Relaxed structures from a DFT study of interstitial Ar in NbO2 (I41/a)

They can include metastable forms and reference structures, such as a clean host or a free molecule. Learned potentials proposed many of the starting structures, and made any amorphous part.

A periodic cell (ArNb32O64), relaxed in r2SCAN:
97
Lattice="-6.8629 -6.8629 -2.9952 -6.8629 6.8629 -2.9952 0 0 -11.981" pbc="T T T"
O -12.059 0.127 -16.412
O -10.65 -1.723 -15.014
O -10.138 1.733 -14.987
Nb -8.715 4.886 -14.963
Nb -8.728 -1.676 -14.845
Nb -8.532 1.921 -13.764
Nb -5.146 4.969 -13.656
Nb -5.196 -1.598 -13.611
O -8.555 -0.099 -13.573
O -5.257 -3.628 -13.484
O -8.463 -3.227 -13.501
O -11.988 0.303 -13.473
O -5.159 0.358 -13.513
Nb -12.068 -1.627 -13.351
O -5.116 3.037 -13.42
O -8.534 3.84 -13.291
Nb -8.474 -1.624 -12.246
O -9.927 1.805 -12.223
Nb -5.282 -5.174 -12.124
O -10.505 -1.86 -12.057
O -3.773 -1.878 -12.074
O -3.171 1.808 -12.058
O -6.521 5.115 -12.017
O -7.222 -5.162 -11.946
O -6.516 -1.565 -11.909
O -7.253 1.669 -11.937
Nb -11.853 1.651 -11.761
Nb -5.29 1.653 -11.85
Nb -8.443 5.221 -11.755
O -8.529 -3.01 -10.71
Nb -1.663 1.585 -10.676
O -9.058 -0.354 -10.612
O -4.627 0.186 -10.636
O -5.109 3.201 -10.572
O -5.08 -3.797 -10.495
O -1.713 -0.371 -10.538
Nb -8.964 1.616 -10.535
O -8.756 3.654 -10.475
O -11.997 0.048 -10.391
Nb -8.528 -4.933 -10.278
Nb -5.134 -1.898 -10.334
Ar -6.877 0.066 -9.677
Nb -11.981 1.639 -9.14
Nb -4.931 1.699 -9.133
O -6.968 -5.102 -8.964
Nb -8.727 -2.046 -8.989
O -3.601 -1.744 -9.038
O -3.048 1.82 -9.031
O -6.649 -2.215 -8.862
O -10.617 -1.892 -8.944
O -7.274 2.228 -8.876
O -6.724 5.085 -8.913
O -9.951 1.656 -8.758
Nb -8.546 -4.94 -7.664
Nb -5.14 4.972 -7.687
Nb -5.113 -1.683 -7.631
O -8.498 -0.332 -7.564
O -1.743 -0.078 -7.479
O -11.98 0.281 -7.501
O -5.207 0.334 -7.536
Nb -8.487 2.089 -7.469
O -5.144 3.013 -7.47
O -4.984 -3.625 -7.365
O -8.72 3.968 -7.396
Nb -11.993 -1.645 -7.313
O -8.613 -3.021 -7.205
Nb -1.865 -1.621 -6.166
O -3.261 1.685 -6.051
O -7.144 -5.176 -6.032
O -10.442 -1.671 -5.959
O -6.482 -1.686 -5.977
Nb -8.409 -1.377 -5.981
O -9.95 1.7 -5.999
O -7.222 1.661 -6.016
O -6.534 5.158 -6.011
O -3.798 -1.624 -5.943
Nb -5.186 1.646 -5.851
Nb -11.897 1.655 -5.802
O -8.576 3.888 -4.765
O -1.713 -0.191 -4.561
O -5.181 3.217 -4.627
O -5.097 -3.811 -4.503
O -8.519 -3.017 -4.522
O -5.167 0.176 -4.477
Nb -8.523 -4.928 -4.404
O -8.572 -0.197 -4.446
Nb -5.126 -1.906 -4.322
Nb -8.584 1.946 -4.347
Nb -4.971 1.731 -3.163
O -7.009 -5.195 -3.128
O -6.682 -1.685 -3.093
O -3.642 -1.601 -2.954
Nb -1.548 -1.323 -2.987
O -3.024 1.689 -2.973
O -6.96 1.819 -3.046
O -6.699 5.063 -3.043
O -1.72 -0.279 -1.391

A periodic cell (ArNb32O64, charge +2), relaxed in r2SCAN:
97
Lattice="-6.8629 -6.8629 -2.9952 -6.8629 6.8629 -2.9952 0 0 -11.981" pbc="T T T"
Nb -11.824 -1.724 -16.591
O -11.9 0.323 -16.507
Nb -8.692 -2.173 -15.011
O -10.676 -1.739 -14.975
O -7.017 1.435 -14.937
O -10.02 1.7 -14.941
O -6.948 -5.022 -14.816
Nb -8.611 -5.024 -13.653
Nb -5.185 -1.624 -13.672
O -11.924 0.338 -13.555
Nb -8.584 1.174 -13.634
O -8.649 -0.654 -13.501
O -5.172 0.324 -13.509
O -4.974 3.151 -13.526
Ar -7.439 3.428 -13.458
O -5.042 -3.637 -13.313
Nb -12.041 -1.616 -13.272
O -8.67 -3.097 -13.225
O -3.745 -1.481 -12.217
Nb -5.272 -5.142 -12.095
O -9.888 1.73 -12.111
O -3.276 1.657 -12.076
O -7.21 -5.18 -11.956
O -10.557 -1.715 -12.001
O -6.525 -1.709 -12.013
Nb -1.665 -1.658 -12.001
O -7.212 1.441 -11.978
O -6.51 5.356 -11.961
Nb -11.859 1.747 -11.902
Nb -5.239 1.659 -11.853
Nb -8.389 -1.722 -11.691
O -8.536 3.764 -10.773
O -11.984 0.157 -10.661
O -5.185 3.251 -10.595
O -5.165 -3.744 -10.545
Nb -4.633 -1.839 -10.491
O -1.742 -0.174 -10.467
O -5.075 0.156 -10.502
O -8.552 -3.168 -10.395
O -2.738 -2.507 -10.394
O -8.65 -0.214 -10.442
Nb -8.599 1.83 -10.348
O -6.36 -1.705 -9.256
Nb -5.019 1.711 -9.164
O -7.027 -5.207 -9.048
O -10.433 -1.713 -8.971
O -10.164 1.738 -8.958
O -7.035 1.779 -9
Nb -8.777 4.928 -8.987
O -6.612 5.096 -9.024
Nb -8.342 -1.668 -8.866
Nb -1.682 -1.463 -8.928
O -3.086 1.697 -8.909
O -3.848 -1.413 -8.713
Nb -11.969 -1.546 -7.665
Nb -8.587 1.885 -7.688
O -5.193 -3.581 -7.56
O -8.543 -3.286 -7.545
Nb -5.486 -1.531 -7.48
O -8.601 -0.08 -7.499
O -11.967 0.403 -7.467
O -5.139 3.102 -7.539
O -5.285 0.389 -7.442
O -1.765 -0.314 -7.318
Nb -1.722 1.701 -7.316
O -8.558 3.837 -7.314
Nb -5.081 5.027 -7.347
Nb -5.257 -5.172 -6.265
Nb -8.45 -1.696 -6.292
O -7.199 -5.195 -5.959
O -3.813 -1.808 -6.028
O -10.556 -1.629 -6.047
O -3.252 1.744 -6.031
O -7.212 1.771 -6.008
O -6.611 5.207 -6.045
O -9.901 1.826 -5.909
O -6.555 -1.709 -5.8
Nb -5.271 1.785 -5.824
Nb -8.564 5.148 -5.675
O -8.688 -3.098 -4.778
O -5.159 -3.789 -4.664
O -1.731 -0.426 -4.554
O -5.109 0.179 -4.576
Nb -1.696 1.529 -4.58
O -8.637 -0.466 -4.498
Nb -8.527 1.458 -4.366
O -5.172 3.305 -4.359
Nb -8.529 -5.009 -4.268
Nb -5.162 -1.828 -4.285
O -8.414 3.631 -4.334
Nb -4.967 1.689 -3.15
Nb -4.989 -4.974 -3.034
O -6.781 -1.884 -3.022
O -3.593 -1.695 -3.025
O -6.461 5.318 -2.953
O -3.033 1.596 -2.934
O -1.528 -0.175 -1.386

A periodic cell (ArNb32O64, charge -2), relaxed in r2SCAN:
97
Lattice="-6.8629 -6.8629 -2.9952 -6.8629 6.8629 -2.9952 0 0 -11.981" pbc="T T T"
Nb -11.901 -1.759 -16.661
O -11.839 0.236 -16.464
O -6.974 -5.061 -15.004
Nb -8.695 -2.157 -15.013
O -10.596 -1.769 -14.97
O -10.097 1.654 -14.871
Nb -8.576 -5.015 -13.673
Nb -5.157 -1.543 -13.693
Ar -7.423 3.387 -13.657
Nb -8.603 1.201 -13.621
O -8.559 -0.642 -13.499
O -11.968 0.344 -13.527
O -4.937 3.094 -13.512
O -5.027 -3.539 -13.369
O -5.232 0.386 -13.434
Nb -11.973 -1.573 -13.314
O -8.511 -3.087 -13.233
O -3.782 -1.384 -12.188
Nb -5.275 -5.104 -12.126
Nb -1.727 -1.618 -12.085
O -9.933 1.657 -12.077
O -10.398 -1.717 -12.01
O -6.438 -1.702 -11.975
O -7.231 1.51 -11.975
O -3.306 1.644 -12.018
O -6.568 5.29 -11.999
O -7.211 -5.194 -11.949
Nb -11.898 1.711 -11.828
Nb -5.257 1.694 -11.789
Nb -8.337 -1.708 -11.665
O -8.581 3.751 -10.815
O -5.179 3.267 -10.561
O -5.16 -3.749 -10.476
Nb -4.673 -1.85 -10.491
O -1.778 -0.159 -10.496
O -8.537 -3.184 -10.397
O -2.742 -2.527 -10.422
O -8.625 -0.185 -10.422
O -11.978 0.163 -10.417
O -5.108 0.191 -10.441
Nb -8.61 1.852 -10.332
O -6.418 -1.703 -9.253
O -7.007 -5.269 -9.083
Nb -5.009 1.747 -9.113
O -10.544 -1.737 -8.974
Nb -1.676 -1.472 -8.968
O -7.019 1.835 -8.999
Nb -8.753 4.914 -9.02
O -6.677 5.061 -9.022
Nb -8.464 -1.673 -8.88
O -10.166 1.772 -8.926
O -3.071 1.759 -8.942
O -3.891 -1.431 -8.737
Nb -8.583 1.888 -7.686
Nb -5.078 5.04 -7.672
O -5.22 -3.564 -7.529
O -8.533 -3.292 -7.54
Nb -11.961 -1.546 -7.459
Nb -5.513 -1.538 -7.501
O -8.587 -0.076 -7.516
O -5.266 0.406 -7.455
O -1.794 -0.329 -7.364
O -11.981 0.392 -7.44
O -5.092 3.092 -7.414
Nb -1.72 1.684 -7.314
O -8.569 3.831 -7.321
Nb -8.429 -1.687 -6.292
Nb -5.275 -5.118 -6.167
O -3.809 -1.82 -6.072
O -10.449 -1.694 -6.1
O -6.469 5.131 -6.051
O -7.235 1.721 -5.954
O -3.24 1.721 -5.978
O -9.912 1.803 -6.008
O -7.217 -5.176 -5.936
O -6.516 -1.668 -5.798
Nb -11.856 1.805 -5.832
Nb -5.294 1.757 -5.807
Nb -8.416 5.148 -5.734
O -8.597 -3.092 -4.781
O -1.693 -0.446 -4.554
O -4.997 0.171 -4.639
Nb -1.676 1.536 -4.611
O -5.137 -3.746 -4.534
O -8.695 -0.466 -4.528
O -8.515 3.613 -4.369
Nb -8.584 -4.995 -4.279
Nb -5.1 -1.804 -4.29
Nb -8.614 1.468 -4.34
O -5.249 3.243 -4.345
O -7.023 1.324 -3.094
Nb -4.999 1.643 -3.097
O -6.722 -1.798 -3.04
O -3.543 -1.686 -2.988
O -3.047 1.586 -3.016
O -6.606 5.413 -2.938
O -1.625 -0.144 -1.467

A periodic cell (ArNb32O64, charge -1, atomic moments summing to 0.9 μB), relaxed in r2SCAN:
97
Lattice="-6.8629 -6.8629 -2.9952 -6.8629 6.8629 -2.9952 0 0 -11.981" pbc="T T T"
Nb -11.892 -1.756 -16.673
O -11.854 0.232 -16.448
O -6.969 -5.059 -15.001
Nb -8.695 -2.17 -15.007
O -10.591 -1.767 -14.983
O -10.083 1.663 -14.866
Nb -8.572 -5.019 -13.669
Nb -5.161 -1.543 -13.694
Ar -7.437 3.389 -13.662
Nb -8.595 1.185 -13.618
O -8.557 -0.648 -13.498
O -11.963 0.344 -13.529
O -4.959 3.104 -13.506
O -5.044 -3.536 -13.367
O -5.235 0.388 -13.433
Nb -11.971 -1.572 -13.318
O -8.515 -3.095 -13.228
O -3.783 -1.377 -12.19
Nb -5.268 -5.102 -12.12
Nb -1.727 -1.625 -12.087
O -9.92 1.659 -12.082
O -10.397 -1.714 -12.014
O -6.447 -1.696 -11.976
O -7.232 1.517 -11.979
O -3.305 1.653 -12.02
O -6.572 5.284 -12.004
O -7.204 -5.196 -11.947
Nb -11.89 1.715 -11.828
Nb -5.257 1.693 -11.785
Nb -8.34 -1.716 -11.661
O -8.588 3.754 -10.814
O -5.181 3.268 -10.563
O -5.161 -3.745 -10.476
Nb -4.673 -1.847 -10.492
O -1.77 -0.164 -10.492
O -8.53 -3.188 -10.394
O -2.746 -2.52 -10.419
O -8.619 -0.188 -10.421
O -11.98 0.166 -10.418
O -5.11 0.194 -10.439
Nb -8.608 1.848 -10.335
O -6.42 -1.697 -9.253
O -6.997 -5.264 -9.083
Nb -5.005 1.751 -9.112
O -10.546 -1.738 -8.978
Nb -1.668 -1.475 -8.97
O -7.018 1.834 -9.003
Nb -8.757 4.908 -9.015
O -6.678 5.068 -9.03
Nb -8.467 -1.676 -8.876
O -3.069 1.75 -8.937
O -10.163 1.765 -8.924
O -3.892 -1.42 -8.737
Nb -8.578 1.884 -7.689
Nb -5.08 5.047 -7.68
O -5.219 -3.559 -7.526
O -8.512 -3.298 -7.539
Nb -11.97 -1.543 -7.48
Nb -5.514 -1.532 -7.507
O -8.58 -0.079 -7.513
O -1.794 -0.334 -7.37
O -11.987 0.386 -7.435
O -5.277 0.413 -7.441
O -5.091 3.095 -7.416
Nb -1.717 1.677 -7.308
O -8.563 3.827 -7.321
Nb -8.428 -1.694 -6.295
Nb -5.271 -5.114 -6.168
O -3.805 -1.806 -6.068
O -10.453 -1.698 -6.113
O -6.474 5.125 -6.06
O -3.236 1.724 -5.962
O -9.912 1.794 -6.014
O -7.212 -5.179 -5.931
O -7.232 1.73 -5.948
O -6.516 -1.677 -5.804
Nb -11.853 1.804 -5.831
Nb -5.285 1.776 -5.811
Nb -8.424 5.143 -5.732
O -8.61 -3.097 -4.778
O -1.688 -0.452 -4.551
O -5.041 0.182 -4.642
Nb -1.659 1.527 -4.61
O -5.131 -3.741 -4.528
O -8.687 -0.467 -4.526
Nb -8.614 1.455 -4.353
O -8.52 3.608 -4.365
Nb -8.579 -5.001 -4.276
Nb -5.103 -1.799 -4.292
O -5.276 3.245 -4.326
O -7.031 1.326 -3.098
Nb -4.987 1.644 -3.087
O -6.727 -1.791 -3.046
O -3.545 -1.684 -2.991
O -3.052 1.585 -3.024
O -6.602 5.414 -2.937
O -1.621 -0.148 -1.467

A periodic cell (ArNb32O64, charge +1, atomic moments summing to 0.9 μB), relaxed in r2SCAN:
97
Lattice="-6.8629 -6.8629 -2.9952 -6.8629 6.8629 -2.9952 0 0 -11.981" pbc="T T T"
O -11.884 0.344 -16.553
Nb -11.886 -1.723 -16.515
Nb -8.702 -2.177 -15.003
O -7.013 1.411 -14.967
O -10.661 -1.762 -14.928
O -10.027 1.692 -14.935
O -6.951 -5.001 -14.842
Nb -8.602 -5.017 -13.659
Nb -5.183 -1.623 -13.677
O -11.927 0.333 -13.552
Nb -8.576 1.18 -13.642
O -8.638 -0.646 -13.495
O -5.173 0.323 -13.504
O -4.939 3.105 -13.542
Ar -7.409 3.436 -13.486
O -5.05 -3.629 -13.31
O -8.648 -3.097 -13.213
Nb -12.026 -1.616 -13.245
O -3.744 -1.478 -12.217
Nb -5.257 -5.152 -12.109
O -3.274 1.638 -12.063
O -9.883 1.736 -12.116
O -7.202 -5.199 -11.957
O -10.532 -1.713 -11.981
O -6.514 -1.704 -12.005
Nb -1.655 -1.651 -12.016
O -7.211 1.452 -11.982
Nb -11.852 1.744 -11.902
Nb -5.236 1.662 -11.854
O -6.516 5.352 -11.946
Nb -8.381 -1.713 -11.681
O -8.536 3.779 -10.78
O -11.982 0.155 -10.659
O -5.19 3.25 -10.586
O -5.158 -3.747 -10.549
Nb -4.633 -1.844 -10.491
O -1.716 -0.172 -10.476
O -5.076 0.153 -10.503
O -8.549 -3.168 -10.388
O -2.726 -2.495 -10.396
O -8.642 -0.202 -10.437
Nb -8.592 1.85 -10.352
O -6.361 -1.707 -9.248
Nb -5.016 1.707 -9.163
O -7.018 -5.214 -9.06
O -10.433 -1.701 -8.971
O -10.16 1.751 -8.966
O -7.029 1.773 -8.998
Nb -8.776 4.922 -8.984
O -6.629 5.087 -9.016
Nb -8.35 -1.665 -8.865
Nb -1.708 -1.432 -8.922
O -3.081 1.69 -8.917
O -3.854 -1.419 -8.71
Nb -8.582 1.884 -7.693
O -5.199 -3.579 -7.568
O -8.545 -3.29 -7.553
Nb -11.951 -1.538 -7.644
Nb -5.503 -1.536 -7.464
O -8.615 -0.077 -7.497
O -11.969 0.417 -7.478
O -5.133 3.098 -7.538
O -5.281 0.383 -7.449
Nb -5.087 5.022 -7.352
O -1.795 -0.313 -7.291
Nb -1.713 1.702 -7.326
O -8.547 3.832 -7.31
Nb -5.257 -5.168 -6.266
Nb -8.511 -1.698 -6.289
O -10.574 -1.65 -6.064
O -7.2 -5.192 -5.966
O -3.823 -1.821 -6.026
O -3.249 1.746 -6.034
O -7.208 1.763 -6.005
O -6.606 5.205 -6.023
O -9.893 1.854 -5.923
O -6.59 -1.699 -5.795
Nb -5.262 1.774 -5.815
Nb -8.564 5.145 -5.683
O -8.697 -3.103 -4.773
O -5.168 -3.786 -4.671
O -1.724 -0.432 -4.554
O -5.101 0.173 -4.577
Nb -1.689 1.529 -4.592
O -8.662 -0.467 -4.488
Nb -8.532 1.453 -4.371
O -5.182 3.297 -4.368
Nb -8.537 -5.01 -4.271
Nb -5.178 -1.828 -4.291
O -8.421 3.626 -4.329
Nb -4.959 1.699 -3.132
Nb -4.982 -4.968 -3.024
O -6.786 -1.869 -3.014
O -3.596 -1.7 -3.035
O -3.02 1.566 -2.958
O -6.468 5.343 -2.985
O -1.542 -0.171 -1.401

A periodic cell (ArNb32O64, charge +2), relaxed in HSE06:
97
Lattice="-6.8629 -6.8629 -2.9952 -6.8629 6.8629 -2.9952 0 0 -11.981" pbc="T T T"
Nb -11.827 -1.788 -16.666
O -11.912 0.219 -16.407
Nb -8.701 -2.195 -15.017
O -10.659 -1.796 -15.013
O -7.082 1.454 -15.001
O -10.014 1.721 -14.92
Nb -8.559 -5.084 -13.688
Nb -5.204 -1.551 -13.68
Nb -8.595 1.159 -13.652
O -8.669 -0.658 -13.495
O -11.944 0.345 -13.506
O -5.204 0.344 -13.514
O -5.011 3.142 -13.499
Ar -7.499 3.421 -13.495
O -5.089 -3.573 -13.379
O -8.639 -3.119 -13.26
Nb -12.047 -1.559 -13.307
O -3.793 -1.484 -12.21
Nb -5.279 -5.104 -12.121
Nb -1.724 -1.607 -12.072
O -9.906 1.686 -12.084
O -10.631 -1.714 -12.013
O -6.551 -1.713 -12.02
O -7.183 1.444 -11.991
O -3.281 1.651 -12.049
O -7.165 -5.099 -11.944
O -6.533 5.265 -11.899
Nb -8.367 -1.751 -11.756
Nb -5.225 1.666 -11.794
Nb -11.842 1.755 -11.816
O -11.981 0.205 -10.554
O -8.536 3.669 -10.641
O -5.105 -3.715 -10.495
O -8.565 -3.115 -10.451
Nb -4.611 -1.853 -10.458
O -8.619 -0.29 -10.507
O -1.638 -0.17 -10.469
O -5.062 0.158 -10.473
O -5.173 3.219 -10.521
O -2.728 -2.393 -10.407
Nb -8.569 -5.102 -10.292
Nb -8.556 1.739 -10.339
O -6.369 -1.715 -9.239
Nb -4.985 1.711 -9.156
O -7.023 -5.154 -9.03
O -10.442 -1.721 -8.976
O -10.09 1.748 -8.984
O -7.051 1.745 -8.98
O -6.527 5.16 -9.04
Nb -1.649 -1.571 -8.854
O -3.095 1.724 -8.935
Nb -8.34 -1.677 -8.826
O -3.895 -1.491 -8.699
Nb -11.974 -1.535 -7.685
Nb -8.577 1.879 -7.671
O -5.188 -3.59 -7.486
O -8.517 -3.276 -7.52
Nb -5.516 -1.522 -7.497
O -8.58 -0.084 -7.48
O -11.947 0.352 -7.455
O -5.142 3.119 -7.5
O -8.576 3.828 -7.464
O -1.709 -0.191 -7.445
O -5.28 0.364 -7.426
Nb -5.077 5.015 -7.323
Nb -8.426 -1.695 -6.302
Nb -5.266 -5.141 -6.173
O -10.564 -1.693 -6.057
Nb -1.947 -1.745 -6.098
O -7.164 -5.167 -5.978
O -3.793 -1.722 -6.021
O -3.227 1.749 -6.002
O -9.925 1.789 -5.969
O -6.616 5.175 -6.049
O -7.205 1.76 -5.95
O -6.538 -1.712 -5.818
Nb -11.863 1.762 -5.806
Nb -5.295 1.756 -5.81
Nb -8.577 5.13 -5.736
O -8.652 -3.094 -4.758
O -5.123 0.187 -4.565
Nb -1.686 1.564 -4.637
O -5.094 -3.752 -4.537
O -8.658 -0.452 -4.533
O -1.709 -0.377 -4.544
O -5.173 3.268 -4.403
O -8.466 3.678 -4.354
Nb -8.551 -5.002 -4.278
Nb -5.172 -1.865 -4.3
Nb -8.584 1.425 -4.347
Nb -4.962 1.693 -3.164
O -6.951 -5.062 -3.033
O -6.764 -1.827 -3.029
O -3.636 -1.681 -3.016
O -3.08 1.638 -3.005
O -6.451 5.271 -2.949
O -1.589 -0.188 -1.471

A periodic cell (ArNb32O64), relaxed in HSE06:
97
Lattice="-6.8629 -6.8629 -2.9952 -6.8629 6.8629 -2.9952 0 0 -11.981" pbc="T T T"
O -12.038 0.17 -16.445
O -10.637 -1.707 -15
O -10.134 1.733 -14.975
Nb -8.706 4.833 -14.974
Nb -8.741 -1.696 -14.818
Nb -8.528 1.908 -13.756
Nb -5.151 -1.575 -13.658
O -8.56 -0.134 -13.567
Nb -5.143 4.981 -13.649
O -8.507 -3.216 -13.505
O -11.992 0.302 -13.453
O -5.125 0.342 -13.488
O -5.105 3.08 -13.464
O -5.205 -3.614 -13.444
Nb -12.049 -1.595 -13.336
O -8.518 3.837 -13.31
Nb -8.465 -1.635 -12.236
O -9.941 1.857 -12.213
Nb -5.266 -5.156 -12.129
O -3.139 1.797 -12.057
O -7.185 -5.149 -11.956
O -3.711 -1.864 -12.042
O -10.518 -1.832 -12.036
O -7.187 1.698 -11.973
O -6.526 5.138 -11.994
O -6.548 -1.615 -11.939
Nb -5.293 1.688 -11.847
Nb -8.438 5.221 -11.773
Nb -11.847 1.685 -11.745
O -8.571 -3.035 -10.663
O -9.023 -0.227 -10.748
O -4.697 0.186 -10.677
Nb -1.643 1.554 -10.704
O -1.69 -0.356 -10.554
O -5.095 -3.755 -10.498
Nb -9.064 1.624 -10.5
O -5.1 3.198 -10.521
O -8.732 3.694 -10.527
O -12.013 0.061 -10.419
Nb -8.508 -4.955 -10.257
Nb -5.137 -1.879 -10.332
Ar -6.896 0.103 -9.637
Nb -11.994 1.661 -9.16
Nb -4.849 1.685 -9.166
O -3.018 1.763 -9.055
O -10.584 -1.872 -8.98
O -3.614 -1.724 -9.03
O -6.709 5.088 -8.961
O -6.97 -5.108 -8.943
Nb -8.733 -2.194 -8.909
O -6.667 -2.174 -8.9
O -7.48 2.211 -8.869
O -9.992 1.647 -8.731
Nb -8.547 -4.992 -7.679
Nb -5.129 -1.669 -7.659
Nb -5.148 4.995 -7.702
O -8.537 -0.485 -7.487
O -1.733 -0.107 -7.479
O -11.984 0.275 -7.48
O -5.182 0.326 -7.528
O -5.163 3.024 -7.534
O -5.029 -3.601 -7.377
Nb -8.535 2.127 -7.421
O -8.704 3.981 -7.397
Nb -11.979 -1.614 -7.297
O -8.605 -3.088 -7.183
Nb -1.881 -1.637 -6.198
O -3.273 1.692 -6.053
O -7.149 -5.181 -6.043
O -10.467 -1.709 -5.952
O -6.499 -1.699 -5.985
O -3.774 -1.647 -5.973
O -9.979 1.738 -5.953
O -7.243 1.725 -6.032
O -6.535 5.157 -5.998
Nb -8.392 -1.438 -5.921
Nb -5.171 1.677 -5.865
Nb -11.911 1.7 -5.786
O -8.565 3.884 -4.739
O -1.701 -0.237 -4.556
O -5.148 3.217 -4.583
O -5.102 -3.765 -4.503
O -8.521 -3.054 -4.475
O -8.556 -0.235 -4.454
O -5.18 0.183 -4.541
Nb -8.531 -4.963 -4.399
Nb -5.128 -1.876 -4.31
Nb -8.581 1.943 -4.3
Nb -4.98 1.702 -3.202
O -7.007 -5.148 -3.133
O -6.665 -1.686 -3.035
O -3.626 -1.609 -2.979
Nb -1.526 -1.345 -3.004
O -3.045 1.68 -2.98
O -6.956 1.789 -3.036
O -6.667 5.075 -3.026
O -1.693 -0.323 -1.447

A periodic cell (ArNb32O64, charge -2), relaxed in HSE06:
97
Lattice="-6.8629 -6.8629 -2.9952 -6.8629 6.8629 -2.9952 0 0 -11.981" pbc="T T T"
Nb -11.891 -1.789 -16.719
O -11.985 0.176 -16.413
Nb -8.707 -2.13 -15.013
O -10.58 -1.784 -14.98
O -10.168 1.599 -14.897
Nb -8.543 -5.044 -13.688
Nb -5.164 -1.541 -13.704
Nb -8.616 1.282 -13.714
Ar -7.483 3.401 -13.612
O -8.532 -0.653 -13.484
O -12.025 0.318 -13.462
O -5.149 0.34 -13.462
O -5.012 3.131 -13.493
O -5.114 -3.589 -13.409
O -8.546 -3.098 -13.252
Nb -11.993 -1.578 -13.272
O -3.807 -1.501 -12.202
Nb -5.276 -5.128 -12.126
Nb -1.763 -1.586 -12.093
O -10.447 -1.715 -11.966
O -6.436 -1.716 -11.956
O -7.16 1.497 -11.951
O -9.976 1.618 -12.021
O -3.277 1.68 -12.008
O -7.196 -5.131 -11.92
O -6.616 5.245 -11.913
Nb -8.304 -1.676 -11.791
Nb -11.859 1.724 -11.795
Nb -5.237 1.683 -11.798
O -8.596 3.669 -10.683
O -5.134 -3.744 -10.462
O -8.56 -3.107 -10.488
Nb -4.656 -1.879 -10.472
O -8.577 -0.245 -10.488
O -1.673 -0.165 -10.496
O -5.06 0.176 -10.459
O -5.18 3.24 -10.529
O -2.745 -2.438 -10.409
O -12.016 0.196 -10.427
Nb -8.569 -5.065 -10.281
Nb -8.562 1.76 -10.311
O -6.428 -1.722 -9.237
Nb -4.987 1.724 -9.149
O -7.05 -5.187 -9.008
O -10.534 -1.709 -8.972
O -10.101 1.786 -8.99
O -7.045 1.802 -8.97
O -3.101 1.762 -8.954
O -6.662 5.113 -8.978
Nb -1.64 -1.553 -8.876
Nb -8.469 -1.679 -8.835
O -3.942 -1.495 -8.728
Nb -8.587 1.879 -7.649
Nb -5.096 5.023 -7.649
O -5.216 -3.587 -7.493
O -8.519 -3.277 -7.51
Nb -5.543 -1.535 -7.517
O -1.783 -0.176 -7.467
O -8.585 -0.064 -7.495
O -11.942 0.371 -7.495
O -5.292 0.366 -7.467
O -5.131 3.108 -7.451
Nb -11.933 -1.541 -7.416
O -8.587 3.827 -7.448
Nb -8.406 -1.673 -6.278
Nb -5.286 -5.121 -6.15
O -10.433 -1.714 -6.101
O -3.782 -1.748 -6.054
Nb -1.911 -1.738 -6.115
O -7.186 -5.157 -5.973
O -7.21 1.736 -5.96
O -3.242 1.734 -6.009
O -9.953 1.767 -5.976
O -6.497 5.155 -5.994
O -6.489 -1.726 -5.827
Nb -11.855 1.742 -5.794
Nb -5.317 1.733 -5.813
Nb -8.425 5.14 -5.768
O -8.563 -3.079 -4.751
O -8.612 -0.49 -4.555
O -5.05 0.154 -4.62
Nb -1.727 1.583 -4.617
O -5.083 -3.755 -4.513
O -1.71 -0.373 -4.531
O -5.186 3.234 -4.453
O -8.495 3.675 -4.369
Nb -8.565 -4.978 -4.279
Nb -5.104 -1.842 -4.298
Nb -8.588 1.478 -4.25
Nb -5.023 1.665 -3.167
O -6.958 -5.089 -3.061
O -6.593 5.305 -3.06
O -6.686 -1.817 -3.044
O -3.58 -1.71 -2.98
O -6.946 1.367 -3.038
O -3.063 1.654 -2.99
O -1.647 -0.168 -1.494
